Ti4TaIr3 (I4/mmm)

Ti4TaIr3 was derived from Ti4MoIr3 (I4/mmm) by replacing Mo by Ta.

Method
r2SCAN: meta-GGA DFT (our DFT code), gave the structure
PBEsol: plane-wave DFT (our DFT code), relaxed for itself

Computing times, on virtual CPUs of a shared AMD EPYC server
Method | k-points | One run
r2SCAN (our DFT code) | 9×9×9 | 72 s on 1 CPU
PBEsol (our DFT code) | 9×9×9 | 46 s on 1 CPU
OFR2 (VASP) | 9×9×9 | not given
LAK (VASP) | 9×9×9 | not given
HSE06 (our DFT code) | 7×7×7 | 36 s on 6 CPUs
HISS (our DFT code) | 7×7×7 | 40 s on 6 CPUs
One run is the wall time to compute the 8-atom cell from scratch, at fixed geometry with those k-points, plus any analysis of its bands, orbitals and charges, which differs between methods.

The resistivity is only the part that phonons cause in a perfect, ordered crystal, by the Boltzmann equation with harmonic phonons and no thermal expansion. In tests, half of 74 compounds measured 1.1 to 2 times r2SCAN's value, or 1.2 to 2.1 times PBEsol's, in part from their defects. A quarter measured more, carbides often several times as much, and a few about a third less than was computed. Spin-orbit coupling is left out, and can matter with Ir or Ta: in tests with Ta, W, Re, Ir and Pt, leaving it out put the resistivity 4 to 36% low. The mean over directions is the inverse of the mean conductivity, and is near a polycrystal's value.

Properties
Formation energy (eV/atom): r2SCAN gives −0.778, PBEsol gives −0.711
Volume per atom (Å³): r2SCAN gives 15.21, PBEsol gives 14.92
Resistivity from phonons at 300 K (mean over directions), in μΩ cm: r2SCAN gives 31.4, PBEsol gives 30.5
Bulk modulus (GPa): PBEsol gives 227

It has no band gap in r2SCAN, and the states at the Fermi level are mainly Ti d and Ir d. It has none in HSE06 or HISS either.

Stability
At 0 K, r2SCAN finds no imaginary vibration in a supercell of 216 atoms.

Structure
The crystal is tetragonal (I4/mmm). Its primitive cell in POSCAR format:
Ti4TaIr3
1.0
-4.4141 0 0
0 4.4141 0
2.2071 -2.2071 -6.2439
Ti Ta Ir
4 1 3
Direct
0.8755 0.3755 0.7511
0.1245 0.6245 0.2489
0.3755 0.8755 0.7511
0.6245 0.1245 0.2489
0 0 0
0.5 0.5 0
0.7481 0.7481 0.4961
0.2519 0.2519 0.5039